Relaxed structures: Ge3N4

In Ge3N4, one Ge atom in 12 was replaced by Al, Sb or Ce. All runs used one cell of 28 atoms, in which the atoms and the lattice relaxed.

Ce substituting for Ge in Ge3N4 (P63/m), 1 in 12, relaxed in PBEsol (VASP):
28
Lattice="0 0 6.2771 8.1202 -0.0981 0 -4.1451 7.1653 0" pbc="T T T"
N -1.656 7.09 0.593
Ge 2.278 1.711 0.712
N 2.627 5.023 0.741
Ge 5.443 1.141 0.775
N -1.151 2.315 0.794
N 4.012 2.312 0.755
Ge 4.265 4.136 0.775
N 5.372 0.065 2.354
N 1.432 1.918 2.354
Ge -0.22 2.737 2.354
N 0.224 4.486 2.354
N 5.026 4.608 2.354
Ge 1.805 5.381 2.354
Ce -1.302 5.992 2.354
Ge 5.443 1.141 3.933
N -1.151 2.315 3.914
Ge 4.265 4.136 3.933
Ge 2.278 1.711 3.996
N 4.012 2.312 3.953
N 2.627 5.023 3.967
N -1.656 7.09 4.115
N 5.512 0.13 5.492
N 1.408 2.397 5.492
Ge -0.368 2.956 5.492
N 5.173 4.599 5.492
N -0.114 4.809 5.492
Ge 1.65 5.447 5.492
Ge -1.584 5.959 5.492
